Relaxed structures from a DFT study of interstitial C in GaSb (F-43m)

They can include metastable forms and reference structures, such as a clean host or a free molecule. Learned potentials proposed many of the starting structures, and made any amorphous part.

A periodic cell (CGa64Sb64, charge -1, atomic moments summing to 0.5 μB), relaxed in r2SCAN+rVV10:
129
Lattice="-12.2093 0 12.2093 0 12.2093 12.2093 -12.2093 12.2093 0" pbc="T T T"
Ga -0.159 2.786 2.783
Ga -3.06 6.08 3.028
Sb -10.67 10.735 4.515
Sb -4.601 4.576 4.56
Sb -7.631 7.629 4.559
Sb -13.808 13.697 4.565
Ga -3.065 3.045 6.073
Ga -6.122 6.102 6.094
Ga -9.178 9.178 6.05
Ga -12.229 12.21 6.064
Sb -7.629 4.571 7.622
Sb -10.67 7.629 7.601
Sb -4.581 7.621 7.614
Sb -13.735 10.671 7.601
Sb -7.642 10.678 7.597
Sb -16.766 13.704 7.572
Sb -10.7 13.73 7.598
Sb -13.736 16.778 7.585
Ga -6.014 3.06 9.071
Ga -9.177 6.085 9.149
Ga -3.024 6.113 9.129
Ga -12.217 9.135 9.126
Ga -6.128 9.144 9.127
Ga -15.255 12.198 9.133
Ga -9.175 12.2 9.125
Ga -3.085 12.171 9.113
Ga -6.154 15.247 9.109
Ga -12.217 15.261 9.131
Ga -12.204 3.033 9.185
Ga -21.431 12.24 9.278
Sb -19.721 13.786 10.595
Sb -13.721 19.856 10.647
Sb -10.659 4.551 10.713
Sb -13.735 7.61 10.663
Sb -7.642 7.62 10.662
Sb -16.783 10.677 10.666
Sb -10.701 10.671 10.656
Sb -4.615 10.669 10.66
Sb -13.744 13.739 10.661
Sb -7.66 13.726 10.663
Sb -16.761 16.797 10.651
Sb -10.701 16.795 10.664
Ga -12.223 6.079 12.202
Ga -6.061 6.139 12.174
Ga -15.256 9.144 12.186
Ga -9.175 9.145 12.19
Ga -3.105 9.105 12.164
Ga -21.419 9.263 12.229
Ga -18.309 12.205 12.195
Ga -12.223 12.205 12.187
Ga -6.137 12.199 12.197
Ga -15.264 15.267 12.2
Ga -9.182 15.262 12.192
Ga -3.165 15.309 12.162
Ga -21.114 15.407 12.158
Ga -12.228 18.324 12.198
Ga -6.189 18.352 12.19
Ga -0.467 12.397 12.455
Sb -22.062 13.244 13.183
Sb -13.801 4.569 13.684
Sb -16.765 7.582 13.694
Sb -10.694 7.615 13.72
Sb -13.739 10.675 13.721
Sb -7.66 10.67 13.727
C -24.055 13.681 13.685
Sb -16.78 13.731 13.725
Sb -10.702 13.73 13.723
Sb -4.614 13.723 13.725
Sb -13.738 16.79 13.731
Sb -7.666 16.789 13.73
Sb -16.796 19.837 13.735
Sb -10.695 19.852 13.719
Sb -19.722 10.599 13.767
Sb -19.737 16.886 13.768
Sb -13.92 22.79 13.809
Ga -12.218 9.143 15.249
Ga -6.133 15.255 15.249
Ga -12.214 21.377 15.249
Ga -9.205 6.063 15.264
Ga -18.226 9.079 15.259
Ga -6.164 9.114 15.257
Ga -21.134 12.177 15.345
Ga -15.258 12.206 15.254
Ga -9.184 12.2 15.259
Ga -3.179 12.163 15.325
Ga -18.274 15.272 15.268
Ga -12.219 15.258 15.261
Ga -15.251 18.325 15.262
Ga -9.185 18.321 15.258
Sb -22.975 16.588 16.58
Sb -13.739 7.598 16.763
Sb -16.757 10.655 16.783
Sb -10.7 10.669 16.791
Sb -13.736 13.728 16.791
Sb -7.663 13.735 16.786
Sb -16.76 16.797 16.802
Sb -10.706 16.793 16.793
Sb -19.901 19.81 16.8
Sb -13.735 19.855 16.794
Sb -16.907 22.855 16.836
Sb -19.752 13.768 16.86
Ga -24.389 18.208 18.191
Ga -15.233 9.138 18.316
Ga -18.271 12.185 18.321
Ga -12.226 12.195 18.328
Ga -21.411 15.271 18.261
Ga -15.249 15.258 18.329
Ga -9.181 15.261 18.32
Ga -18.331 18.306 18.306
Ga -12.235 18.313 18.328
Ga -21.397 21.352 18.342
Ga -15.297 21.36 18.311
Ga -6.2 12.193 18.361
Sb -16.788 13.725 19.833
Sb -19.892 16.791 19.806
Sb -22.955 19.799 19.8
Sb -16.82 19.838 19.843
Sb -13.717 10.644 19.858
Sb -10.692 13.723 19.852
Sb -13.735 16.779 19.872
Sb -19.936 22.903 19.914
Ga -21.393 18.336 21.342
Ga -15.297 18.307 21.366
Ga -24.315 21.433 21.441
Ga -18.346 21.373 21.37
Sb -13.886 13.785 22.824
Sb -16.899 16.821 22.855
Sb -19.926 19.9 22.896
Sb -23.043 23.11 23.124

A periodic cell (CGa64Sb64, charge +1, atomic moments summing to 0.5 μB), relaxed in r2SCAN+rVV10:
129
Lattice="-12.2093 0 12.2093 0 12.2093 12.2093 -12.2093 12.2093 0" pbc="T T T"
Ga -6.11 6.131 0.029
Ga -9.165 9.16 0.004
Ga -3.051 0.003 3.05
Ga -3.074 6.129 3.061
Ga -12.203 9.147 3.058
Ga -6.269 9.134 3.223
Sb -10.817 10.954 4.439
Sb -4.566 4.552 4.567
Sb -13.78 13.804 4.553
Sb -7.753 7.329 4.704
Ga -3.067 3.064 6.129
Ga -0.008 6.119 6.11
C -9.163 8.061 6.116
Ga -15.251 9.158 6.1
Ga -3.058 9.162 6.113
Ga -9.157 9.963 6.104
Ga -12.285 12.346 6.126
Ga -6.05 5.972 6.192
Sb -10.571 7.322 7.52
Sb -4.585 7.626 7.628
Sb -13.69 10.672 7.601
Sb -16.753 13.68 7.63
Sb -10.685 13.799 7.635
Sb -13.745 16.805 7.637
Sb -7.593 4.45 7.672
Sb -7.49 10.956 7.762
Ga -12.049 9.129 9
Ga -6.111 9.147 9.146
Ga -9.076 5.97 9.219
Ga -15.246 6.131 9.163
Ga -18.312 9.152 9.16
Ga -15.224 12.166 9.168
Ga -3.053 12.215 9.16
Ga -9.176 12.346 9.235
Ga -18.27 15.155 9.2
Ga -12.223 15.291 9.173
Ga -15.274 18.314 9.172
Ga -12.218 21.362 9.165
Sb -13.663 7.668 10.617
Sb -10.644 10.667 10.642
Sb -10.703 4.555 10.7
Sb -7.63 7.624 10.671
Sb -16.783 10.668 10.691
Sb -4.586 10.685 10.674
Sb -19.84 13.682 10.72
Sb -13.725 13.724 10.681
Sb -7.606 13.808 10.73
Sb -16.788 16.763 10.682
Sb -10.686 16.806 10.692
Sb -13.745 19.841 10.691
Ga -12.212 0.008 12.212
Ga -15.265 3.07 12.214
Ga -9.133 3.07 12.192
Ga -12.209 6.129 12.198
Ga -6.088 6.107 12.196
Ga -15.266 9.135 12.214
Ga -9.146 9.154 12.206
Ga -3.052 9.173 12.207
Ga -12.211 12.163 12.174
Ga -6.104 12.212 12.209
Ga -15.256 15.246 12.208
Ga -9.181 15.278 12.226
Ga -12.221 18.317 12.217
Ga -18.308 12.165 12.252
Sb -13.754 4.624 13.724
Sb -10.679 7.638 13.732
Sb -13.74 10.666 13.73
Sb -7.622 10.678 13.73
Sb -16.789 13.731 13.739
Sb -10.683 13.686 13.703
Sb -4.572 13.733 13.728
Sb -22.915 13.81 13.689
Sb -19.833 16.808 13.722
Sb -13.732 16.769 13.734
Sb -7.618 16.762 13.729
Sb -16.776 19.843 13.723
Sb -10.681 19.836 13.743
Sb -13.728 22.895 13.74
Sb -16.863 7.668 13.817
Sb -19.875 10.669 13.781
Ga -12.222 3.105 15.25
Ga -21.343 12.352 15.183
Ga -12.253 15.163 15.22
Ga -18.295 15.297 15.243
Ga -9.243 18.185 15.209
Ga -15.247 18.319 15.245
Ga -9.15 6.118 15.255
Ga -12.21 9.154 15.263
Ga -15.297 12.167 15.253
Ga -9.158 12.19 15.257
Ga -6.106 15.235 15.267
Ga -18.307 21.358 15.252
Sb -13.744 7.641 16.792
Sb -16.828 10.676 16.823
Sb -10.684 10.675 16.788
Sb -13.77 13.686 16.787
Sb -7.623 13.701 16.786
Sb -19.833 13.806 16.781
Sb -10.721 16.66 16.753
Sb -22.898 16.818 16.782
Sb -16.774 16.81 16.78
Sb -19.836 19.847 16.784
Sb -13.722 19.833 16.791
Sb -16.777 22.881 16.775
Ga -12.268 18.179 18.235
Ga -12.215 12.193 18.314
Ga -18.23 12.357 18.294
Ga -9.156 15.208 18.316
Ga -21.365 15.315 18.315
Ga -15.246 15.279 18.291
Ga -18.305 18.329 18.309
Ga -21.367 21.362 18.315
Ga -18.305 24.39 18.315
Sb -10.689 13.708 19.849
Sb -19.833 16.821 19.847
Sb -22.898 19.848 19.845
Sb -16.778 19.847 19.839
Sb -19.84 22.88 19.843
Sb -13.742 10.682 19.85
Sb -16.741 13.813 19.87
Sb -13.754 16.765 19.861
Ga -12.211 15.238 21.368
Ga -18.304 15.319 21.384
Ga -21.371 18.331 21.375
Ga -21.367 24.397 21.375
Sb -13.747 13.737 22.905
Sb -16.776 16.835 22.917
Sb -19.841 19.848 22.903
Sb -22.906 22.889 22.902

A periodic cell (CGa64Sb64), relaxed in r2SCAN+rVV10:
129
Lattice="-12.2093 0 12.2093 0 12.2093 12.2093 -12.2093 12.2093 0" pbc="T T T"
Ga -3.055 3.055 0
Ga -6.102 6.101 0.019
Ga -9.155 9.158 0.019
Ga -3.075 6.117 3.059
Ga -12.171 9.164 3.089
Ga -6.262 9.095 3.23
Sb -10.867 11.058 4.402
Sb -4.583 4.57 4.575
Sb -13.805 13.819 4.551
Sb -7.759 7.345 4.734
C -9.641 7.889 5.614
Ga -9.32 9.751 5.952
Ga -3.088 3.077 6.124
Ga -0.004 6.11 6.116
Ga -15.24 9.159 6.108
Ga -3.06 9.152 6.116
Ga -12.322 12.373 6.136
Ga -6.052 6.001 6.197
Sb -10.53 7.343 7.495
Sb -13.678 10.666 7.622
Sb -7.617 10.781 7.646
Sb -16.747 13.684 7.643
Sb -10.685 13.784 7.645
Sb -13.743 16.795 7.64
Sb -7.575 4.455 7.686
Sb -4.568 7.617 7.651
Ga -12.03 9.092 8.999
Ga -6.128 9.142 9.133
Ga -9.067 6.002 9.205
Ga -15.245 6.106 9.162
Ga -18.304 9.148 9.168
Ga -21.362 12.192 9.168
Ga -15.214 12.161 9.175
Ga -3.061 12.205 9.152
Ga -9.163 12.26 9.179
Ga -18.263 15.158 9.21
Ga -12.213 15.286 9.183
Ga -15.251 18.309 9.188
Ga -9.151 18.322 9.175
Ga -12.211 21.356 9.176
Sb -13.665 7.659 10.612
Sb -10.659 10.659 10.647
Sb -10.691 4.573 10.678
Sb -7.61 7.615 10.691
Sb -16.775 10.667 10.698
Sb -4.599 10.678 10.662
Sb -19.83 13.684 10.726
Sb -13.718 13.724 10.693
Sb -7.623 13.753 10.686
Sb -16.771 16.76 10.695
Sb -10.683 16.808 10.705
Sb -13.73 19.838 10.713
Ga -9.141 3.08 12.172
Ga -12.208 6.117 12.19
Ga -15.263 9.115 12.21
Ga -9.145 9.147 12.202
Ga -3.059 9.173 12.204
Ga -12.208 12.156 12.19
Ga -6.108 12.205 12.204
Ga -0.009 12.203 12.212
Ga -15.242 15.243 12.229
Ga -9.175 15.231 12.196
Ga -18.278 18.31 12.215
Ga -18.302 12.16 12.258
Ga -12.196 18.327 12.253
Sb -13.754 4.616 13.72
Sb -10.679 7.631 13.73
Sb -13.742 10.65 13.732
Sb -7.619 10.669 13.733
Sb -10.684 13.685 13.717
Sb -4.577 13.73 13.73
Sb -22.92 13.819 13.666
Sb -7.62 16.728 13.688
Sb -19.83 16.798 13.723
Sb -16.759 19.838 13.743
Sb -13.727 22.88 13.746
Sb -16.861 7.656 13.806
Sb -19.856 10.665 13.792
Sb -16.78 13.724 13.75
Sb -13.717 16.771 13.756
Sb -10.651 19.842 13.778
Ga -12.223 3.095 15.248
Ga -21.342 12.371 15.153
Ga -9.169 18.193 15.211
Ga -9.147 6.109 15.255
Ga -12.207 9.143 15.268
Ga -15.283 12.159 15.265
Ga -9.148 12.188 15.262
Ga -3.052 12.202 15.253
Ga -12.216 15.187 15.254
Ga -6.106 15.24 15.263
Ga -18.29 15.288 15.254
Ga -15.222 18.325 15.278
Ga -18.299 21.356 15.262
Sb -13.743 7.63 16.796
Sb -16.826 10.664 16.813
Sb -10.681 10.673 16.793
Sb -13.756 13.69 16.789
Sb -7.623 13.715 16.793
Sb -19.828 13.787 16.783
Sb -10.703 16.721 16.767
Sb -22.896 16.81 16.786
Sb -16.77 16.806 16.79
Sb -19.834 19.841 16.789
Sb -13.695 19.841 16.818
Sb -16.775 22.885 16.789
Ga -12.21 12.191 18.323
Ga -18.299 12.263 18.309
Ga -15.279 15.233 18.302
Ga -9.156 15.236 18.316
Ga -21.366 15.294 18.315
Ga -12.264 18.19 18.299
Ga -18.302 18.323 18.318
Ga -21.362 21.358 18.32
Ga -18.304 24.4 18.32
Sb -10.68 13.717 19.849
Sb -19.834 16.808 19.847
Sb -16.771 19.847 19.846
Sb -19.833 22.881 19.85
Sb -13.737 10.671 19.853
Sb -16.791 13.754 19.851
Sb -13.784 16.731 19.855
Sb -22.89 19.841 19.853
Ga -12.212 15.24 21.367
Ga -18.308 15.286 21.377
Sb -13.745 13.728 22.896
Sb -16.778 16.814 22.905
Sb -19.832 19.846 22.913
Sb -22.893 22.887 22.907

A periodic cell (CGa27Sb27), relaxed in r2SCAN+rVV10:
55
Lattice="9.157 0 -9.157 0 9.157 -9.157 9.157 9.157 0" pbc="T T T"
Sb 10.69 10.656 -16.802
Sb 13.751 13.717 -16.776
Sb 16.737 16.803 -16.752
Ga 12.227 15.253 -15.262
Ga 8.897 6.167 -15.015
Sb 13.672 16.963 -13.855
Sb 13.616 10.512 -13.794
Sb 10.639 7.642 -13.703
Sb 7.641 10.714 -13.746
Sb 10.706 13.731 -13.746
C 16.728 14.787 -13.684
Sb 16.198 12.867 -13.149
Ga 6.368 6.602 -12.487
Ga 9.249 9.299 -12.178
Ga 12.321 12.252 -12.239
Ga 9.168 15.251 -12.224
Sb 13.981 13.872 -10.931
Sb 10.659 4.558 -10.721
Sb 13.722 7.612 -10.68
Sb 4.574 10.702 -10.694
Sb 10.773 10.815 -10.656
Sb 7.634 13.743 -10.685
Sb 10.729 16.708 -10.669
Sb 7.744 7.791 -10.625
Sb 16.839 10.506 -10.579
Ga 15.3 12.249 -9.276
Ga 12.2 3.057 -9.164
Ga 9.166 6.092 -9.177
Ga 12.219 9.172 -9.169
Ga 12.23 15.067 -9.201
Ga 6.058 9.159 -9.148
Ga 9.187 12.269 -9.128
Ga 6.109 15.258 -9.15
Ga 9.225 18.161 -9.089
Sb 7.644 4.571 -7.659
Sb 4.55 7.547 -7.698
Sb 10.708 7.619 -7.658
Sb 7.679 10.64 -7.689
Sb 13.706 10.821 -7.731
Sb 10.54 13.85 -7.501
Ga 6.07 0.154 -6.201
Ga 2.983 9.005 -6.183
Ga 5.97 11.946 -6.233
Ga 9.177 3.055 -6.123
Ga 6.109 6.092 -6.133
Ga 9.158 9.105 -6.123
Ga 12.172 12.273 -6.145
Sb 4.573 4.587 -4.593
Sb 7.629 7.603 -4.594
Sb 10.73 10.635 -4.649
Ga 6.108 3.071 -3.064
Ga 3.037 6.104 -3.068
Ga 6.102 9.125 -3.062
Ga 3.027 0.006 -3.019
Ga 9.276 11.937 -2.938

A periodic cell (CGa27Sb27), relaxed in r2SCAN+rVV10:
55
Lattice="9.157 0 -9.157 0 9.157 -9.157 9.157 9.157 0" pbc="T T T"
Sb 10.773 10.606 -16.801
Sb 13.743 13.74 -16.792
Sb 16.745 16.822 -16.798
Ga 15.241 12.193 -15.25
Ga 12.242 15.28 -15.258
Ga 18.253 15.27 -15.274
Ga 12.183 9.089 -15.189
Ga 9.318 12.125 -15.242
Sb 7.573 10.795 -13.771
Sb 10.517 7.704 -13.703
Sb 13.701 10.68 -13.729
Sb 16.757 13.737 -13.73
Sb 10.726 13.757 -13.722
Sb 13.738 16.825 -13.721
Ga 6.093 6.117 -12.202
Ga 12.112 6.248 -12.204
Ga 15.244 9.202 -12.184
Ga 9.023 9.259 -12.179
Ga 12.218 12.218 -12.176
Ga 18.272 12.22 -12.182
Ga 9.186 15.27 -12.194
Sb 10.777 4.548 -10.742
Sb 13.709 7.684 -10.675
Sb 4.649 10.652 -10.675
Sb 10.644 10.713 -10.677
Sb 7.568 13.769 -10.742
Sb 13.719 13.774 -10.656
Sb 10.651 16.845 -10.684
Sb 7.618 7.616 -10.647
Sb 16.731 10.744 -10.635
Ga 9.36 6.165 -9.283
Ga 9.12 0.037 -9.156
Ga 15.237 6.129 -9.175
Ga 3.11 12.17 -9.166
Ga 9.038 12.199 -9.199
Ga 12.078 15.239 -9.211
Ga 12.233 9.249 -9.137
Ga 6.088 3.19 -9.046
Ga 6.052 8.986 -9.015
Sb 8.032 4.48 -7.807
Sb 10.563 13.72 -7.672
Sb 10.739 7.677 -7.627
Sb 7.581 10.645 -7.624
Sb 13.716 10.78 -7.58
Sb 4.402 7.377 -7.483
C 4.968 5.441 -6.601
Ga 6.762 5.997 -6.191
Ga 6.083 0.041 -6.107
Ga 9.172 9.168 -6.12
Ga 12.022 12.163 -6.116
Sb 4.244 4.717 -4.722
Sb 7.695 7.708 -4.526
Sb 10.612 10.651 -4.53
Ga 5.963 3.22 -3.189
Ga 3.056 0.028 -3.028

A periodic cell (CGa27Sb27, charge -2), relaxed in r2SCAN+rVV10:
55
Lattice="9.157 0 -9.157 0 9.157 -9.157 9.157 9.157 0" pbc="T T T"
Sb 16.858 16.722 -16.856
Sb 10.623 10.663 -16.81
Sb 13.648 13.716 -16.81
Ga 6.221 9.113 -15.295
Ga 15.177 12.188 -15.279
Ga 12.217 15.291 -15.217
Sb 13.631 10.639 -13.762
Sb 10.649 7.572 -13.728
Sb 7.659 10.66 -13.698
Sb 16.807 13.594 -13.735
Sb 10.655 13.765 -13.706
Sb 13.997 16.625 -13.748
Ga 14.966 8.974 -12.177
Ga 9.175 9.119 -12.152
Ga 3.606 9.192 -12.242
Ga 6.148 12.24 -12.187
Ga 12.211 12.223 -12.191
Ga 6.267 5.976 -12.1
Sb 10.46 4.225 -10.859
Sb 13.463 7.443 -10.651
Sb 7.667 13.791 -10.659
Sb 13.62 13.866 -10.666
Sb 7.728 7.578 -10.562
Sb 10.675 10.7 -10.639
Sb 16.296 10.582 -10.527
Sb 4.848 10.681 -10.476
Ga 11.767 15.686 -9.657
Ga 18.215 9.256 -9.277
Ga 15.197 6.095 -9.158
Ga 9.307 5.989 -9.09
Ga 12.088 9.084 -9.07
Ga 9.167 12.245 -9.082
Ga 15.033 12.317 -9.071
Ga 6.271 9.087 -8.932
Sb 4.439 7.561 -7.786
Sb 10.77 13.876 -7.766
Sb 7.588 4.577 -7.623
Sb 13.723 10.584 -7.625
Sb 10.573 7.722 -7.38
Sb 7.757 10.698 -7.446
Ga 12.164 12.192 -6.323
Ga 5.931 6.057 -6.213
Ga 3.003 9.078 -6.165
Ga 9.131 3.058 -6.091
Ga 9.176 15.153 -6.12
Ga 9.055 9.249 -5.62
Sb 4.551 4.49 -4.634
Sb 7.324 7.53 -4.622
Sb 2.303 2.06 -4.077
C 9.641 10.036 -3.891
Ga 8.638 11.594 -3.175
Ga 2.886 5.851 -3.088
Ga 9.074 6.201 -3.119
Sb 10.299 8.445 -2.342
Ga 3.013 3.003 -0.068

A periodic cell (CGa27Sb27, charge -1, atomic moments summing to 0.5 μB), relaxed in r2SCAN+rVV10:
55
Lattice="9.157 0 -9.157 0 9.157 -9.157 9.157 9.157 0" pbc="T T T"
Sb 10.598 10.873 -17.058
Sb 13.774 13.816 -16.715
Sb 16.701 16.667 -16.692
Ga 12.3 15.345 -15.166
Ga 15.182 18.22 -15.167
Sb 10.748 13.578 -13.897
Sb 10.665 7.668 -13.816
Sb 13.773 10.564 -13.774
Sb 7.604 10.658 -13.771
Sb 16.706 13.828 -13.793
Sb 13.545 17.011 -13.537
Ga 9.13 14.965 -12.364
Ga 9.138 3.293 -12.315
Ga 12.251 12.121 -12.266
Ga 15.169 15.348 -12.29
Ga 12.255 6.232 -12.237
Ga 9.143 9.149 -12.234
Sb 10.801 16.203 -10.763
Sb 10.74 4.7 -10.717
Sb 7.603 7.636 -10.708
Sb 13.827 7.682 -10.656
Sb 4.439 10.642 -10.67
Sb 10.704 10.646 -10.706
Sb 7.578 13.612 -10.716
Sb 13.885 13.571 -10.749
Sb 17.025 10.934 -10.603
Ga 9.199 17.449 -9.25
Ga 9.187 6.176 -9.172
Ga 6.065 9.157 -9.18
Ga 9.155 12.143 -9.171
Ga 6.125 15.195 -9.184
Ga 12.331 3.239 -9.147
Ga 12.235 9.157 -9.139
Ga 12.394 14.956 -9.103
Ga 6.179 3.038 -9.04
Sb 4.532 7.605 -7.683
Sb 7.618 4.704 -7.606
Sb 10.714 7.647 -7.591
Sb 7.616 10.651 -7.623
Sb 13.77 10.653 -7.583
Sb 10.717 13.594 -7.589
Ga 2.923 9.191 -6.304
Ga 9.065 3.019 -6.201
Ga 6.086 6.196 -6.057
Ga 9.174 9.166 -6.064
Ga 6.091 12.179 -6.099
Ga 9.197 15.193 -6.128
Ga 3.083 2.965 -5.993
Sb 4.576 4.614 -4.569
Sb 7.704 7.614 -4.503
Sb 10.627 10.685 -4.44
Ga 6.003 2.96 -3.085
Ga 6.307 9.209 -2.919
Ga 2.001 0.495 -2.027
C 0.553 0.956 -0.603

A periodic cell (CGa64Sb64, charge -1, atomic moments summing to 0.5 μB), relaxed in r2SCAN+rVV10:
129
Lattice="-12.2093 0 12.2093 0 12.2093 12.2093 -12.2093 12.2093 0" pbc="T T T"
Ga -3.011 3.075 0.113
Ga -0.098 3.061 3.013
Ga -6.116 3.028 3.11
Ga -3.091 6.176 3.11
Ga -6.136 9.169 3.061
Ga -15.318 12.214 3.117
Sb -10.704 10.705 4.524
Sb -4.585 4.588 4.601
Sb -7.64 7.624 4.588
Sb -13.755 13.733 4.589
Ga -12.185 6.132 6.089
Ga -6.112 6.108 6.127
Ga -9.151 9.204 6.073
Ga -12.216 12.198 6.097
Ga -15.302 15.233 6.129
Ga -12.216 18.221 6.05
Ga -9.138 2.989 6.208
Ga -3.042 9.172 6.155
Sb -10.681 7.69 7.612
Sb -13.759 10.699 7.632
Sb -7.613 10.707 7.626
Sb -16.846 13.696 7.621
Sb -10.681 13.724 7.618
Sb -13.752 16.753 7.63
Sb -7.651 4.611 7.66
Sb -4.577 7.629 7.652
Ga -12.234 3.286 9.03
Ga -12.239 21.11 9.025
Ga -6.2 2.98 9.147
Ga -9.137 18.257 9.143
Ga -15.318 6.167 9.18
Ga -9.136 6.199 9.156
Ga -12.218 9.185 9.156
Ga -6.058 9.208 9.165
Ga -15.298 12.212 9.169
Ga -9.151 12.21 9.16
Ga -12.212 15.235 9.155
Ga -15.317 18.235 9.162
Ga -10.218 0.574 10.214
Sb -10.656 4.674 10.666
Sb -13.753 7.673 10.692
Sb -7.593 7.693 10.696
Sb -16.842 10.677 10.665
Sb -10.682 10.697 10.694
Sb -4.512 10.71 10.718
Sb -19.977 13.729 10.733
Sb -13.745 13.723 10.686
Sb -7.612 13.724 10.692
Sb -16.854 16.711 10.677
Sb -10.672 16.75 10.68
Sb -13.767 19.746 10.679
C -11.668 1.006 11.651
Ga -12.15 23.593 12.143
Ga -9.027 3.265 12.239
Ga -6.081 6.12 12.195
Ga -12.199 6.162 12.208
Ga -15.291 9.194 12.215
Ga -9.142 9.186 12.23
Ga -18.372 12.204 12.195
Ga -12.214 12.213 12.225
Ga -6.09 12.198 12.227
Ga -15.281 15.237 12.214
Ga -9.148 15.235 12.223
Ga -6.042 18.226 12.229
Ga -12.21 18.253 12.212
Ga -15.276 21.287 12.21
Ga -9.004 21.112 12.258
Sb -22.978 13.973 13.513
Sb -16.811 7.651 13.738
Sb -19.884 10.658 13.711
Sb -16.82 13.717 13.731
Sb -16.797 19.814 13.744
Sb -13.766 4.7 13.777
Sb -10.684 7.674 13.76
Sb -13.748 10.698 13.757
Sb -7.625 10.703 13.771
Sb -10.677 13.723 13.759
Sb -4.583 13.736 13.764
Sb -13.748 16.755 13.751
Sb -7.62 16.753 13.761
Sb -19.79 16.922 13.815
Sb -10.672 19.744 13.768
Sb -13.843 22.771 13.854
Ga -21.519 12.232 15.07
Ga -9.175 6.16 15.32
Ga -12.206 9.194 15.3
Ga -15.279 12.215 15.284
Ga -9.158 12.213 15.314
Ga -12.211 15.239 15.287
Ga -18.327 15.258 15.26
Ga -9.154 18.237 15.324
Ga -15.268 18.285 15.274
Ga -18.317 21.341 15.274
Ga -12.191 21.289 15.282
Sb -19.893 13.693 16.699
Sb -22.901 16.721 16.728
Sb -13.723 7.654 16.827
Sb -16.789 10.666 16.805
Sb -13.73 13.719 16.825
Sb -16.796 16.761 16.8
Sb -13.736 19.816 16.795
Sb -19.845 19.872 16.841
Sb -16.822 22.866 16.827
Sb -10.66 10.678 16.852
Sb -7.61 13.699 16.859
Sb -10.674 16.715 16.86
Ga -18.297 12.238 18.308
Ga -21.358 15.224 18.277
Ga -15.257 15.259 18.334
Ga -18.316 18.301 18.32
Ga -15.263 21.344 18.321
Ga -12.192 12.208 18.377
Ga -21.268 21.438 18.424
Ga -18.405 24.279 18.418
Sb -22.842 19.719 19.722
Sb -19.82 16.727 19.826
Sb -13.813 16.933 19.789
Sb -16.839 19.877 19.846
Sb -13.693 10.659 19.902
Sb -16.69 13.692 19.909
Sb -10.733 13.74 19.974
Sb -20.069 23.105 20.071
Ga -18.421 21.442 21.275
Ga -18.272 15.225 21.37
Ga -15.054 12.232 21.534
Sb -19.716 19.716 22.85
Sb -22.754 22.388 22.774
Sb -16.726 16.727 22.909
Sb -13.519 13.992 22.975

A periodic cell (CGa27Sb27, charge -1, atomic moments summing to 0.5 μB), relaxed in r2SCAN+rVV10:
55
Lattice="9.157 0 -9.157 0 9.157 -9.157 9.157 9.157 0" pbc="T T T"
Ga 9.197 9.153 -18.26
Sb 10.577 10.941 -16.877
Sb 13.737 13.822 -16.789
Sb 16.813 16.784 -16.756
Ga 12.23 9.823 -15.282
Ga 15.317 12.326 -15.283
Ga 6.132 9.179 -15.243
Sb 10.806 7.346 -13.864
Sb 7.713 10.651 -13.713
Sb 10.677 13.817 -13.718
Sb 16.777 13.758 -13.675
Sb 13.753 16.826 -13.699
Sb 13.839 10.934 -13.64
Ga 9.301 8.986 -12.356
Ga 3.047 9.18 -12.17
Ga 18.293 12.181 -12.188
Ga 6.139 6.164 -12.147
Ga 6.139 12.091 -12.15
Ga 12.189 12.317 -12.149
Sb 10.669 10.651 -10.769
Sb 10.629 4.605 -10.682
Sb 13.702 7.624 -10.716
Sb 7.627 7.768 -10.662
Sb 16.78 10.625 -10.679
Sb 7.621 13.727 -10.68
Sb 13.779 13.752 -10.662
Sb 4.566 10.657 -10.583
Sb 10.697 16.78 -10.644
Ga 12.219 3.175 -9.202
Ga 9.109 6.156 -9.185
Ga 15.279 6.156 -9.178
Ga 12.193 9.174 -9.185
Ga 9.095 12.087 -9.202
Ga 15.275 12.173 -9.157
Ga 12.155 15.146 -9.175
Ga 5.912 8.983 -8.994
Sb 7.628 4.591 -7.661
Sb 10.608 13.623 -7.678
Sb 10.655 7.663 -7.645
Sb 7.524 10.645 -7.642
Sb 13.733 10.669 -7.63
Sb 4.411 7.345 -7.469
Ga 9.102 3.162 -6.06
Ga 6.117 5.987 -6.062
Ga 12.208 6.184 -6.094
C 3.005 7.951 -6.112
Ga 9.111 9.176 -6.113
Ga 12.195 12.196 -6.101
Ga 9.115 15.149 -6.132
Sb 7.587 7.62 -4.603
Sb 10.661 10.671 -4.57
Sb 4.622 4.461 -4.521
Ga 6.056 9.149 -3.093
Ga 3.084 5.991 -3.027
Ga 9.125 6.15 -3.026
